Relaxed structures: Pd13Te3

In Pd13Te3, one Pd atom in 26 (next to 1 Te) was replaced by Ni or Cu. All runs used one cell of 32 atoms, in which the atoms and the lattice relaxed.

Pd13Te3 (Fd-3m), relaxed in r2SCAN+rVV10:
{"group": "Fd-3m", "origin": 2, "cell": {"a": 12.721}, "sites": [["Pd", "8a", 0.125, 0.125, 0.125], ["Pd", "16d", 0, 0, 0.5], ["Pd", "32e", 0.0102, 0.0102, 0.7398], ["Pd", "48f", 0.1126, 0.375, 0.375], ["Te", "8b", 0.125, 0.125, 0.625], ["Te", "16c", 0, 0, 0]]}

Ni substituting for Pd (next to 1 Te) in Pd13Te3 (Fd-3m), 1 in 26, relaxed in r2SCAN:
{"group": "R3m", "cell": {"a": 9.008, "c": 22.131}, "sites": [["Ni", "3a", 0, 0, 0.1198], ["Pd", "3a", 0, 0, 0.2491], ["Pd", "3a", 0, 0, 0.499], ["Pd", "3a", 0, 0, 0.6364], ["Pd", "3a", 0, 0, 0.8731], ["Pd", "9b", 0.0065, 0.5033, 0.3735], ["Pd", "9b", 0.0174, 0.5087, 0.245], ["Pd", "9b", 0.0219, 0.511, 0.9952], ["Pd", "9b", 0.038, 0.519, 0.6276], ["Pd", "9b", 0.1684, 0.3367, 0.0882], ["Pd", "9b", 0.1787, 0.3575, 0.4541], ["Pd", "9b", 0.1793, 0.3586, 0.8352], ["Te", "3a", 0, 0, 0.0116], ["Te", "3a", 0, 0, 0.3767], ["Te", "3a", 0, 0, 0.7524], ["Te", "9b", 0.0001, 0.5001, 0.8752]]}

Ni substituting for Pd (next to 1 Te) in Pd13Te3 (Fd-3m), 1 in 26, relaxed in PBEsol:
{"group": "R3m", "cell": {"a": 8.927, "c": 21.909}, "sites": [["Ni", "3a", 0, 0, 0.1185], ["Pd", "3a", 0, 0, 0.2495], ["Pd", "3a", 0, 0, 0.4997], ["Pd", "3a", 0, 0, 0.6358], ["Pd", "3a", 0, 0, 0.8746], ["Pd", "9b", 0.0051, 0.5026, 0.3736], ["Pd", "9b", 0.0165, 0.5082, 0.2456], ["Pd", "9b", 0.0197, 0.5098, 0.9959], ["Pd", "9b", 0.0325, 0.5163, 0.6272], ["Pd", "9b", 0.1685, 0.337, 0.0877], ["Pd", "9b", 0.1779, 0.3557, 0.4547], ["Pd", "9b", 0.1785, 0.3571, 0.8347], ["Te", "3a", 0, 0, 0.0089], ["Te", "3a", 0, 0, 0.3767], ["Te", "3a", 0, 0, 0.7525], ["Te", "9b", 0.0003, 0.5002, 0.8752]]}

Ni substituting for Pd (next to 1 Te) in Pd13Te3 (Fd-3m), 1 in 26, relaxed in r2SCAN+rVV10:
{"group": "R3m", "cell": {"a": 8.963, "c": 22.013}, "sites": [["Ni", "3a", 0, 0, 0.1197], ["Pd", "3a", 0, 0, 0.2492], ["Pd", "3a", 0, 0, 0.4992], ["Pd", "3a", 0, 0, 0.6361], ["Pd", "3a", 0, 0, 0.8736], ["Pd", "9b", 0.0065, 0.5032, 0.3735], ["Pd", "9b", 0.0169, 0.5085, 0.2452], ["Pd", "9b", 0.0212, 0.5106, 0.9954], ["Pd", "9b", 0.0364, 0.5182, 0.6274], ["Pd", "9b", 0.1682, 0.3364, 0.088], ["Pd", "9b", 0.1783, 0.3566, 0.4543], ["Pd", "9b", 0.1789, 0.3578, 0.835], ["Te", "3a", 0, 0, 0.0111], ["Te", "3a", 0, 0, 0.3767], ["Te", "3a", 0, 0, 0.7525], ["Te", "9b", 0.0002, 0.5001, 0.8752]]}

Ni substituting for Pd (next to 1 Te) in Pd13Te3 (Fd-3m), 1 in 26, relaxed in HSE06:
{"group": "R3m", "cell": {"a": 8.978, "c": 22.069}, "sites": [["Ni", "3a", 0, 0, 0.1194], ["Pd", "3a", 0, 0, 0.2491], ["Pd", "3a", 0, 0, 0.4985], ["Pd", "3a", 0, 0, 0.6368], ["Pd", "3a", 0, 0, 0.872], ["Pd", "9b", 0.0057, 0.5028, 0.3739], ["Pd", "9b", 0.0198, 0.5099, 0.2444], ["Pd", "9b", 0.0239, 0.5119, 0.9944], ["Pd", "9b", 0.0406, 0.5203, 0.628], ["Pd", "9b", 0.1701, 0.3401, 0.0886], ["Pd", "9b", 0.1795, 0.359, 0.8364], ["Pd", "9b", 0.1796, 0.3591, 0.4537], ["Te", "3a", 0, 0, 0.0126], ["Te", "3a", 0, 0, 0.3765], ["Te", "3a", 0, 0, 0.7522], ["Te", "9b", 0.0002, 0.5001, 0.8749]]}

Cu substituting for Pd (next to 1 Te) in Pd13Te3 (Fd-3m), 1 in 26, relaxed in r2SCAN:
{"group": "R3m", "cell": {"a": 9.01, "c": 22.198}, "sites": [["Cu", "3a", 0, 0, 0.113], ["Pd", "3a", 0, 0, 0.2509], ["Pd", "3a", 0, 0, 0.499], ["Pd", "3a", 0, 0, 0.6348], ["Pd", "3a", 0, 0, 0.874], ["Pd", "9b", 0.0158, 0.5079, 0.2458], ["Pd", "9b", 0.0176, 0.5088, 0.9978], ["Pd", "9b", 0.0237, 0.5119, 0.6275], ["Pd", "9b", 0.1698, 0.3396, 0.7076], ["Pd", "9b", 0.171, 0.342, 0.0896], ["Pd", "9b", 0.1813, 0.3627, 0.4556], ["Pd", "9b", 0.1818, 0.3636, 0.8349], ["Te", "3a", 0, 0, 0.376], ["Te", "3a", 0, 0, 0.7485], ["Te", "3a", 0, 0, 0.9962], ["Te", "9b", 0.1676, 0.3352, 0.2103]]}

Cu substituting for Pd (next to 1 Te) in Pd13Te3 (Fd-3m), 1 in 26, relaxed in PBEsol:
{"group": "R3m", "cell": {"a": 8.929, "c": 21.963}, "sites": [["Cu", "3a", 0, 0, 0.1154], ["Pd", "3a", 0, 0, 0.25], ["Pd", "3a", 0, 0, 0.4993], ["Pd", "3a", 0, 0, 0.6343], ["Pd", "3a", 0, 0, 0.8743], ["Pd", "9b", 0.0147, 0.5073, 0.246], ["Pd", "9b", 0.0168, 0.5084, 0.9976], ["Pd", "9b", 0.023, 0.5115, 0.6274], ["Pd", "9b", 0.1686, 0.3371, 0.7075], ["Pd", "9b", 0.1702, 0.3404, 0.0889], ["Pd", "9b", 0.1797, 0.3594, 0.835], ["Pd", "9b", 0.1798, 0.3597, 0.4556], ["Te", "3a", 0, 0, 0.3761], ["Te", "3a", 0, 0, 0.7491], ["Te", "3a", 0, 0, 0.9979], ["Te", "9b", 0.1675, 0.3349, 0.2099]]}

Cu substituting for Pd (next to 1 Te) in Pd13Te3 (Fd-3m), 1 in 26, relaxed in r2SCAN+rVV10:
{"group": "R3m", "cell": {"a": 8.965, "c": 22.075}, "sites": [["Cu", "3a", 0, 0, 0.114], ["Pd", "3a", 0, 0, 0.2505], ["Pd", "3a", 0, 0, 0.499], ["Pd", "3a", 0, 0, 0.6346], ["Pd", "3a", 0, 0, 0.874], ["Pd", "9b", 0.0152, 0.5076, 0.2459], ["Pd", "9b", 0.0172, 0.5086, 0.9977], ["Pd", "9b", 0.0235, 0.5118, 0.6274], ["Pd", "9b", 0.1691, 0.3383, 0.7076], ["Pd", "9b", 0.1705, 0.3411, 0.0893], ["Pd", "9b", 0.1807, 0.3613, 0.4556], ["Pd", "9b", 0.181, 0.362, 0.835], ["Te", "3a", 0, 0, 0.376], ["Te", "3a", 0, 0, 0.7488], ["Te", "3a", 0, 0, 0.9971], ["Te", "9b", 0.1676, 0.3352, 0.2101]]}

Cu substituting for Pd (next to 1 Te) in Pd13Te3 (Fd-3m), 1 in 26, relaxed in HSE06:
{"group": "R3m", "cell": {"a": 8.983, "c": 22.138}, "sites": [["Cu", "3a", 0, 0, 0.1125], ["Pd", "3a", 0, 0, 0.2511], ["Pd", "3a", 0, 0, 0.4988], ["Pd", "3a", 0, 0, 0.6344], ["Pd", "3a", 0, 0, 0.8738], ["Pd", "9b", 0.017, 0.5085, 0.2451], ["Pd", "9b", 0.0186, 0.5093, 0.9974], ["Pd", "9b", 0.0239, 0.512, 0.6279], ["Pd", "9b", 0.1711, 0.3422, 0.7078], ["Pd", "9b", 0.1733, 0.3466, 0.0906], ["Pd", "9b", 0.1824, 0.3648, 0.8362], ["Pd", "9b", 0.183, 0.366, 0.4553], ["Te", "3a", 0, 0, 0.3755], ["Te", "3a", 0, 0, 0.7471], ["Te", "3a", 0, 0, 0.9944], ["Te", "9b", 0.1678, 0.3357, 0.2105]]}
